Relaxed structures: RbSbO2

One point defect at a time was put into RbSbO2: Sb vacancy; Cu interstitial. The perfect cell has 32 atoms. Its lattice was held, and the atoms relaxed.

RbSbO2 (C2/c), relaxed in HSE06:
{"group": "C2/c", "cell": {"a": 8.041, "b": 9.371, "c": 5.579, "beta": 123.84}, "sites": [["O", "8f", 0.1754, 0.4555, 0.2114], ["Rb", "4e", 0, 0.1425, 0.25], ["Sb", "4e", 0, 0.4151, 0.75]]}

RbSbO2 (C2/c), relaxed in r2SCAN+D4:
{"group": "C2/c", "cell": {"a": 7.984, "b": 8.829, "c": 5.594, "beta": 123.25}, "sites": [["O", "8f", 0.1755, 0.4518, 0.2095], ["Rb", "4e", 0, 0.14, 0.25], ["Sb", "4e", 0, 0.4087, 0.75]]}

A neutral Sb vacancy in RbSbO2 (C2/c), 32-atom cell, spin-polarized, relaxed in HSE06:
31
Lattice="0 9.3714 0 -1.8579 0 -9.2614 -7.1122 -4.6857 4.6573" pbc="T T T"
Rb -2.623 1.275 -8.056
Sb -2.511 5.6 -8.148
O -1.672 7.288 -8.078
O -4.031 3.742 -7.653
O -6.655 0.459 -5.975
O -2.643 5.441 -5.981
Rb -4.025 -1.197 -5.809
Sb -4.167 4.273 -5.827
O -1.52 0.509 -5.587
O -5.7 5.299 -5.637
O -3.834 3.048 -4.485
O -8.158 -0.347 -3.625
Sb -1.699 0.941 -3.441
Rb -5.827 1.415 -3.427
Rb -1.576 6.154 -3.437
O -3.239 -0.242 -3.287
O -1.762 0.619 -1.312
Rb -7.128 -1.486 -1.224
Sb -3.222 -0.673 -1.154
Rb -3.3 3.488 -1.168
O -5.653 5.247 -1.05
O -4.81 0.464 -0.956
Sb -7.065 4.017 -0.854
O -0.743 5.178 -0.95
O -3.279 -0.325 0.982
O -7.38 4.204 1.137
Sb -4.825 0.867 1.157
Rb -4.698 6.34 1.214
O -6.348 -0.366 1.362
Sb -6.317 -0.745 3.495
Rb -6.126 3.592 3.498

A neutral Sb vacancy in RbSbO2 (C2/c), 32-atom cell, spin-polarized, relaxed in PBEsol:
31
Lattice="0 8.9166 0 -1.8103 0 -9.3345 -7.0618 -4.4583 4.7199" pbc="T T T"
Sb -2.445 5.404 -8.195
Rb -2.483 1.118 -8.132
O -3.996 3.562 -7.766
O -6.561 0.52 -5.998
O -2.556 5.2 -6.032
Sb -4.092 4.008 -5.892
Rb -4.057 -1.092 -5.796
O -1.55 0.482 -5.605
O -5.631 5.042 -5.639
O -3.662 2.761 -4.566
O -8.043 -0.348 -3.637
Sb -1.699 0.949 -3.487
Rb -5.757 1.39 -3.421
Rb -1.641 5.827 -3.449
O -3.224 -0.288 -3.284
O -8.614 2.632 -3.346
O -1.717 0.637 -1.303
Rb -7.069 -1.388 -1.212
Sb -3.176 -0.677 -1.137
Rb -3.232 3.299 -1.116
O -5.615 4.93 -1.125
O -4.773 0.493 -0.953
O -0.738 5.028 -0.961
Sb -7.048 3.714 -0.834
O -3.238 -0.331 1.021
Sb -4.783 0.896 1.171
O -7.285 3.993 1.182
Rb -4.709 5.943 1.217
O -6.322 -0.35 1.383
Sb -6.274 -0.713 3.536
Rb -6.103 3.383 3.524

A neutral Sb vacancy in RbSbO2 (C2/c), 32-atom cell, spin-polarized, relaxed in r2SCAN:
31
Lattice="0 9.0224 0 -1.8652 0 -9.3483 -7.0676 -4.5112 4.6864" pbc="T T T"
Sb -2.514 5.475 -8.226
Rb -2.532 1.134 -8.14
O -1.64 7.157 -8.102
O -4.066 3.595 -7.777
O -2.615 5.248 -6.081
O -6.628 0.506 -6.038
Sb -4.147 4.069 -5.923
Rb -4.092 -1.105 -5.82
O -5.666 5.116 -5.661
O -1.562 0.481 -5.594
O -3.731 2.835 -4.597
O -8.127 -0.323 -3.688
Sb -1.699 0.938 -3.472
Rb -1.677 5.876 -3.471
Rb -5.796 1.395 -3.45
O -3.227 -0.277 -3.287
Rb -7.114 -1.395 -1.252
O -1.728 0.597 -1.313
O -5.654 4.997 -1.15
Sb -3.199 -0.69 -1.148
Rb -3.249 3.338 -1.147
O -4.773 0.491 -0.964
O -0.724 5.089 -0.963
Sb -7.072 3.776 -0.869
O -3.26 -0.332 0.996
O -7.309 4.041 1.138
Sb -4.79 0.895 1.154
Rb -4.719 6.014 1.2
O -6.32 -0.344 1.366
Sb -6.283 -0.712 3.513
Rb -6.098 3.432 3.49

A neutral Sb vacancy in RbSbO2 (C2/c), 32-atom cell, spin-polarized, relaxed in r2SCAN+D4:
31
Lattice="0 8.8291 0 -1.8628 0 -9.3532 -7.0523 -4.4145 4.6877" pbc="T T T"
Sb -2.508 5.383 -8.226
Rb -2.523 1.127 -8.107
O -4.099 3.604 -7.853
O -2.598 5.103 -6.075
O -6.629 0.504 -6.035
Sb -4.155 3.959 -5.967
Rb -4.113 -1.048 -5.788
O -1.557 0.46 -5.576
O -5.643 5.026 -5.63
O -3.773 2.583 -4.786
O -8.132 -0.349 -3.696
Sb -1.7 0.94 -3.477
Rb -1.695 5.748 -3.465
Rb -5.805 1.361 -3.438
O -8.63 2.621 -3.374
O -3.2 -0.305 -3.264
Rb -7.077 -1.356 -1.265
O -1.708 0.603 -1.299
O -5.644 4.859 -1.201
Sb -3.173 -0.684 -1.123
Rb -3.236 3.277 -1.146
O -4.743 0.506 -0.953
O -0.722 5.015 -0.96
Sb -7.059 3.652 -0.854
O -3.245 -0.316 1.018
O -7.258 3.988 1.149
Sb -4.779 0.906 1.168
Rb -4.707 5.848 1.188
O -6.311 -0.331 1.36
Sb -6.287 -0.712 3.506
Rb -6.097 3.402 3.517

A neutral Cu interstitial in RbSbO2 (C2/c), 32-atom cell, spin-polarized, relaxed in HSE06:
33
Lattice="0 9.3714 0 -1.8579 0 -9.2614 -7.1122 -4.6857 4.6573" pbc="T T T"
Sb -2.557 5.537 -8.604
Rb -2.685 1.444 -8.095
O -4.011 4.511 -7.813
Cu -1.486 6.443 -6.372
O -6.665 0.344 -5.976
Rb -4.218 -1.314 -5.742
Sb -3.999 3.996 -5.701
O -1.722 0.559 -5.617
O -5.531 5.224 -5.507
O -2.476 5.149 -5.396
O -8.175 -0.482 -3.785
O -4.322 4 -3.554
Sb -1.671 0.811 -3.451
Rb -5.672 1.314 -3.516
Sb -5.595 5.46 -3.357
O -3.248 -0.334 -3.275
O -7.312 4.508 -3.262
Rb -1.571 6.139 -3.125
O -1.645 0.368 -1.343
O -5.732 4.899 -1.256
Sb -7.423 3.935 -1.219
O -0.781 4.488 -1.165
Rb -7.278 -1.363 -1.142
Sb -3.238 -0.768 -1.142
Rb -3.307 3.195 -1.1
O -4.746 0.474 -0.964
O -7.378 4.145 0.908
O -3.178 -0.336 0.968
Rb -4.634 5.994 1.092
Sb -4.811 0.735 1.191
O -6.132 -0.695 1.312
Sb -6.151 -1.094 3.455
Rb -6.163 3.631 3.464

A neutral Cu interstitial in RbSbO2 (C2/c), 32-atom cell, spin-polarized, relaxed in PBEsol:
33
Lattice="0 8.9166 0 -1.8103 0 -9.3345 -7.0618 -4.4583 4.7199" pbc="T T T"
Sb -2.595 5.319 -8.61
Rb -2.621 1.368 -8.169
O -3.998 4.154 -7.87
Cu -1.476 6.09 -6.428
O -6.574 0.439 -6.002
Rb -4.141 -1.187 -5.796
Sb -3.99 3.687 -5.732
O -1.701 0.577 -5.65
O -5.478 5.001 -5.565
O -2.381 4.773 -5.484
O -8.076 -0.406 -3.759
O -4.231 3.809 -3.569
Sb -1.637 0.81 -3.459
Rb -5.635 1.229 -3.482
Sb -5.526 5.282 -3.4
O -3.197 -0.394 -3.289
O -7.24 4.284 -3.281
Rb -1.554 5.817 -3.228
O -1.591 0.35 -1.329
O -5.642 4.781 -1.274
Sb -7.318 3.735 -1.213
Rb -7.144 -1.331 -1.135
Sb -3.188 -0.816 -1.132
Rb -3.28 3.064 -1.108
O -0.802 4.37 -1.148
O -4.718 0.44 -0.968
O -7.237 3.95 0.946
O -3.149 -0.383 0.997
Sb -4.764 0.758 1.191
Rb -4.637 5.677 1.153
O -6.14 -0.644 1.363
Sb -6.109 -1.017 3.526
Rb -6.107 3.4 3.523

A neutral Cu interstitial in RbSbO2 (C2/c), 32-atom cell, spin-polarized, relaxed in r2SCAN:
33
Lattice="0 9.0224 0 -1.8652 0 -9.3483 -7.0676 -4.5112 4.6864" pbc="T T T"
Sb -2.622 5.369 -8.632
Rb -2.678 1.38 -8.186
O -4.015 4.225 -7.868
Cu -1.506 6.167 -6.433
O -6.655 0.43 -6.055
Rb -4.193 -1.21 -5.825
O -1.727 0.558 -5.659
Sb -4.018 3.748 -5.744
O -5.506 5.043 -5.577
O -2.438 4.849 -5.49
O -8.13 -0.423 -3.822
O -4.275 3.872 -3.585
Sb -1.669 0.814 -3.479
Rb -5.671 1.249 -3.53
Sb -5.567 5.331 -3.424
O -3.222 -0.38 -3.306
O -7.266 4.33 -3.309
Rb -1.571 5.871 -3.216
O -1.636 0.358 -1.356
O -5.698 4.822 -1.302
Rb -7.187 -1.343 -1.174
Sb -3.223 -0.802 -1.157
Sb -7.358 3.776 -1.248
Rb -3.298 3.105 -1.118
O -0.794 4.382 -1.141
O -4.737 0.451 -0.988
O -7.292 4.004 0.902
O -3.182 -0.364 0.966
Rb -4.638 5.734 1.124
Sb -4.79 0.765 1.168
O -6.144 -0.641 1.333
Sb -6.112 -1.032 3.49
Rb -6.116 3.461 3.485

A neutral Cu interstitial in RbSbO2 (C2/c), 32-atom cell, spin-polarized, relaxed in r2SCAN+D4:
33
Lattice="0 8.8291 0 -1.8628 0 -9.3532 -7.0523 -4.4145 4.6877" pbc="T T T"
Sb -2.647 5.274 -8.625
Rb -2.67 1.339 -8.194
O -4.019 4.098 -7.872
Cu -1.506 6.019 -6.438
O -6.642 0.445 -6.06
Rb -4.177 -1.156 -5.835
O -1.718 0.571 -5.654
Sb -4.029 3.622 -5.748
O -5.494 4.945 -5.584
O -2.427 4.689 -5.512
O -8.12 -0.404 -3.823
O -4.26 3.787 -3.589
Sb -1.664 0.822 -3.473
Rb -5.667 1.209 -3.521
Sb -5.552 5.246 -3.439
O -3.208 -0.383 -3.306
O -7.245 4.24 -3.311
Rb -1.579 5.721 -3.242
O -1.629 0.35 -1.354
O -5.678 4.75 -1.31
Rb -7.148 -1.315 -1.178
Sb -3.214 -0.812 -1.158
Sb -7.331 3.697 -1.245
Rb -3.294 3.057 -1.119
O -0.796 4.312 -1.135
O -4.727 0.443 -0.988
O -7.262 3.927 0.903
O -3.181 -0.375 0.966
Rb -4.636 5.595 1.135
Sb -4.777 0.771 1.164
O -6.145 -0.62 1.339
Sb -6.103 -1.013 3.496
Rb -6.104 3.379 3.489
